Relaxed structures: YSc3Al2N6

Biaxial strain was applied to YSc3Al2N6 in the (001) plane. Positive strain is tensile. Indices refer to the conventional cell of the ordered crystal (C2). The atoms and the rest of the lattice relaxed, so that the only stress is the imposed one.

YSc3Al2N6 (C2), -2% biaxial strain in the (001) plane, relaxed in PBE:
{"group": "C2", "cell": {"a": 5.423, "b": 9.196, "c": 5.55, "beta": 110.42}, "sites": [["Al", "2a", 0, 0.4971, 0], ["Al", "2b", 0, 0.0017, 0.5], ["N", "4c", 0.2397, 0.9946, 0.2491], ["N", "4c", 0.2403, 0.3491, 0.242], ["N", "4c", 0.2437, 0.1561, 0.7567], ["Sc", "2a", 0, 0.1648, 0], ["Sc", "2a", 0, 0.8334, 0], ["Sc", "2b", 0, 0.3343, 0.5], ["Y", "2b", 0, 0.6692, 0.5]]}

YSc3Al2N6 (C2), -1% biaxial strain in the (001) plane, relaxed in PBE:
{"group": "C2", "cell": {"a": 5.478, "b": 9.29, "c": 5.538, "beta": 110.71}, "sites": [["Al", "2a", 0, 0.4967, 0], ["Al", "2b", 0, 0.0018, 0.5], ["N", "4c", 0.2397, 0.9946, 0.2492], ["N", "4c", 0.2404, 0.3491, 0.2423], ["N", "4c", 0.2435, 0.1561, 0.7566], ["Sc", "2a", 0, 0.1644, 0], ["Sc", "2a", 0, 0.834, 0], ["Sc", "2b", 0, 0.3345, 0.5], ["Y", "2b", 0, 0.669, 0.5]]}

YSc3Al2N6 (C2), +1% biaxial strain in the (001) plane, relaxed in PBE:
{"group": "C2", "cell": {"a": 5.589, "b": 9.478, "c": 5.515, "beta": 111.3}, "sites": [["Al", "2a", 0, 0.4956, 0], ["Al", "2b", 0, 0.0021, 0.5], ["N", "4c", 0.2396, 0.9946, 0.2494], ["N", "4c", 0.2406, 0.3493, 0.2428], ["N", "4c", 0.2432, 0.1561, 0.7563], ["Sc", "2a", 0, 0.1633, 0], ["Sc", "2a", 0, 0.8353, 0], ["Sc", "2b", 0, 0.3351, 0.5], ["Y", "2b", 0, 0.6686, 0.5]]}

YSc3Al2N6 (C2), +2% biaxial strain in the (001) plane, relaxed in PBE:
{"group": "C2", "cell": {"a": 5.644, "b": 9.571, "c": 5.504, "beta": 111.59}, "sites": [["Al", "2a", 0, 0.495, 0], ["Al", "2b", 0, 0.0023, 0.5], ["N", "4c", 0.2395, 0.9947, 0.2494], ["N", "4c", 0.2407, 0.3494, 0.243], ["N", "4c", 0.2429, 0.156, 0.7561], ["Sc", "2a", 0, 0.1626, 0], ["Sc", "2a", 0, 0.8361, 0], ["Sc", "2b", 0, 0.3353, 0.5], ["Y", "2b", 0, 0.6684, 0.5]]}

YSc3Al2N6 (C2), +2% biaxial strain in the (001) plane, other dimensions held, relaxed in PBE:
{"group": "C2", "cell": {"a": 5.644, "b": 9.571, "c": 5.541, "beta": 111.39}, "sites": [["Al", "2a", 0, 0.4947, 0], ["Al", "2b", 0, 0.0026, 0.5], ["N", "4c", 0.2395, 0.9947, 0.2494], ["N", "4c", 0.2405, 0.3492, 0.2428], ["N", "4c", 0.2428, 0.1562, 0.7558], ["Sc", "2a", 0, 0.1626, 0], ["Sc", "2a", 0, 0.836, 0], ["Sc", "2b", 0, 0.3354, 0.5], ["Y", "2b", 0, 0.6685, 0.5]]}
